Orthorhombic Ba2CuS3 from first principles

Ba2CuS3 was derived from Ba2CuO3 (Immm) by replacing O by S.

Structure relaxed by r2SCAN in a DFT program. Relaxed separately: the hybrid HSE06, PBEsol and the machine-learned potential MACE-MPA-0.

Computing times, on virtual CPUs of a shared AMD EPYC server
Method | k-points | One run
r2SCAN | 8×8×8 | 72 s on 1 CPU
PBEsol | 8×8×8 | 43 s on 1 CPU
HSE06 | 7×7×7 | 46 s on 6 CPUs
MACE-MPA-0 | n/a | under 1 s on 1 CPU
PBEsol+DMFT (w2dynamics) | 8×8×8 | not given
One run is the wall time to compute the 6-atom cell from scratch, at fixed geometry with those k-points, plus any analysis of its bands, orbitals and charges, which differs between methods. DMFT's k-points and times are for primitive cells, which can have fewer atoms, and one run covers its bands and all the iterations of its loop.

The formation energy's elemental references include the S8 molecule. HSE06 tends to make a metal's bands too wide and its moments too large, so a GGA is often nearer to measurement. The density of states is a broadened average over interpolated bands, and can be 20% or more from the value at the Fermi level itself.

The crystal is orthorhombic (Immm). Its primitive cell in fractional coordinates:
a, b, c = 4.361, 4.823, 8.346 Å; α, β, γ = 106.79°, 105.14°, 90°
S 0 0.5 0
S 0.8509 0.8509 0.7018
S 0.1491 0.1491 0.2982
Cu 0 0 0
Ba 0.6451 0.6451 0.2901
Ba 0.3549 0.3549 0.7099

At 0 K, r2SCAN finds no imaginary vibration at the zone centre.

Property | Method and value
Formation energy (eV/atom) | r2SCAN gives −1.696, HSE06 gives −1.584, PBEsol gives −1.500, MACE-MPA-0 gives −1.414
Volume per atom (Å³) | r2SCAN gives 26.95, HSE06 gives 26.86, PBEsol gives 25.75, MACE-MPA-0 gives 27.62
Bulk modulus (GPa) | HSE06 gives 48, PBEsol gives 52, MACE-MPA-0 gives 49
Density of states at E_F (states/eV per atom) | r2SCAN gives 0.11, HSE06 gives 0.09, PBEsol gives 0.11
Shear modulus (GPa) | HSE06 gives 27, PBEsol gives 27, MACE-MPA-0 gives 23
Debye temperature from elasticity (K) | HSE06 gives 270, PBEsol gives 272, MACE-MPA-0 gives 254

It has no band gap in r2SCAN, and the states at the Fermi level are mainly S p and Cu d. It has none in HSE06 either. Dynamical mean-field theory (PBEsol+DMFT in w2dynamics; U = 9.4 eV and J = 0.98 eV on Cu d; a static U of 3 eV on S p) describes the paramagnet at 600 K. Such results depend on U and J, and some true Mott insulators stay metals. The paramagnet is a Fermi liquid. It has a mass enhancement of 1.0 and no large unscreened d moment.